Relaxed structures: Mg4Ag3Sn

One point defect at a time was put into Mg4Ag3Sn: Ag-on-Mg antisite (next to 7 Ag, 6 Mg and 1 Sn); Sn vacancy; Mg-on-Sn antisite. The perfect cell has 32 atoms. Its lattice was held, and the atoms relaxed.

Mg4Ag3Sn (R-3m), relaxed in PBEsol:
{"group": "R-3m", "cell": {"a": 4.73, "c": 23.513}, "sites": [["Ag", "3a", 0, 0, 0], ["Ag", "6c", 0, 0, 0.2526], ["Mg", "6c", 0, 0, 0.1189], ["Mg", "6c", 0, 0, 0.3712], ["Sn", "3b", 0, 0, 0.5]]}

A neutral Ag-on-Mg antisite (next to 7 Ag, 6 Mg and 1 Sn) in Mg4Ag3Sn (R-3m), 32-atom cell, relaxed in r2SCAN:
{"group": "R3m", "cell": {"a": 9.499, "c": 23.745}, "sites": [["Ag", "3a", 0, 0, 0.2396], ["Ag", "3a", 0, 0, 0.4971], ["Ag", "3a", 0, 0, 0.7445], ["Ag", "3a", 0, 0, 0.8635], ["Ag", "9b", 0.1702, 0.3404, 0.0905], ["Ag", "9b", 0.1707, 0.3414, 0.5822], ["Ag", "9b", 0.1726, 0.3451, 0.834], ["Mg", "3a", 0, 0, 0.123], ["Mg", "3a", 0, 0, 0.3793], ["Mg", "3a", 0, 0, 0.616], ["Mg", "9b", 0.169, 0.338, 0.2074], ["Mg", "9b", 0.1716, 0.3433, 0.9533], ["Mg", "9b", 0.1717, 0.3433, 0.4645], ["Mg", "9b", 0.1727, 0.3454, 0.7144], ["Sn", "3a", 0, 0, 0.9892], ["Sn", "9b", 0.1696, 0.3393, 0.3363]]}

A neutral Ag-on-Mg antisite (next to 7 Ag, 6 Mg and 1 Sn) in Mg4Ag3Sn (R-3m), 32-atom cell, relaxed in PBEsol:
{"group": "R3m", "cell": {"a": 9.459, "c": 23.513}, "sites": [["Ag", "3a", 0, 0, 0.2403], ["Ag", "3a", 0, 0, 0.4948], ["Ag", "3a", 0, 0, 0.7424], ["Ag", "3a", 0, 0, 0.8626], ["Ag", "9b", 0.1714, 0.3427, 0.0893], ["Ag", "9b", 0.1716, 0.3432, 0.584], ["Ag", "9b", 0.1728, 0.3456, 0.8348], ["Mg", "3a", 0, 0, 0.1232], ["Mg", "3a", 0, 0, 0.377], ["Mg", "3a", 0, 0, 0.614], ["Mg", "9b", 0.1694, 0.3388, 0.2069], ["Mg", "9b", 0.1724, 0.3448, 0.9539], ["Mg", "9b", 0.1729, 0.3459, 0.4654], ["Mg", "9b", 0.1737, 0.3474, 0.715], ["Sn", "3a", 0, 0, 0.9877], ["Sn", "9b", 0.1711, 0.3423, 0.3366]]}

A neutral Sn vacancy in Mg4Ag3Sn (R-3m), 32-atom cell, relaxed in r2SCAN:
{"group": "R-3m", "cell": {"a": 9.499, "c": 23.745}, "sites": [["Ag", "3b", 0, 0, 0.5], ["Ag", "6c", 0, 0, 0.2493], ["Ag", "9d", 0, 0.5, 0.5], ["Ag", "18h", 0.0024, 0.5012, 0.7535], ["Mg", "6c", 0, 0, 0.1272], ["Mg", "6c", 0, 0, 0.3814], ["Mg", "18h", 0.0015, 0.5008, 0.8722], ["Mg", "18h", 0.024, 0.512, 0.623], ["Sn", "9e", 0, 0.5, 0]]}

A neutral Sn vacancy in Mg4Ag3Sn (R-3m), 32-atom cell, relaxed in PBEsol:
{"group": "R-3m", "cell": {"a": 9.459, "c": 23.513}, "sites": [["Ag", "3b", 0, 0, 0.5], ["Ag", "6c", 0, 0, 0.251], ["Ag", "9d", 0, 0.5, 0.5], ["Ag", "18h", 0.0001, 0.5001, 0.753], ["Mg", "6c", 0, 0, 0.1277], ["Mg", "6c", 0, 0, 0.3815], ["Mg", "18h", 0.0025, 0.5012, 0.8719], ["Mg", "18h", 0.0255, 0.5128, 0.6229], ["Sn", "9e", 0, 0.5, 0]]}

A neutral Mg-on-Sn antisite in Mg4Ag3Sn (R-3m), 32-atom cell, relaxed in r2SCAN:
{"group": "R-3m", "cell": {"a": 9.499, "c": 23.745}, "sites": [["Ag", "3b", 0, 0, 0.5], ["Ag", "6c", 0, 0, 0.2441], ["Ag", "9d", 0, 0.5, 0.5], ["Ag", "18h", 0.0098, 0.5049, 0.7495], ["Mg", "3a", 0, 0, 0], ["Mg", "6c", 0, 0, 0.1275], ["Mg", "6c", 0, 0, 0.3819], ["Mg", "18h", 0.0014, 0.5007, 0.3805], ["Mg", "18h", 0.0023, 0.5012, 0.1293], ["Sn", "9e", 0, 0.5, 0]]}

A neutral Mg-on-Sn antisite in Mg4Ag3Sn (R-3m), 32-atom cell, relaxed in PBEsol:
{"group": "R-3m", "cell": {"a": 9.459, "c": 23.513}, "sites": [["Ag", "3b", 0, 0, 0.5], ["Ag", "6c", 0, 0, 0.2461], ["Ag", "9d", 0, 0.5, 0.5], ["Ag", "18h", 0.0085, 0.5042, 0.749], ["Mg", "3a", 0, 0, 0], ["Mg", "6c", 0, 0, 0.1283], ["Mg", "6c", 0, 0, 0.3819], ["Mg", "18h", 0.0008, 0.5004, 0.3808], ["Mg", "18h", 0.0018, 0.5009, 0.1296], ["Sn", "9e", 0, 0.5, 0]]}
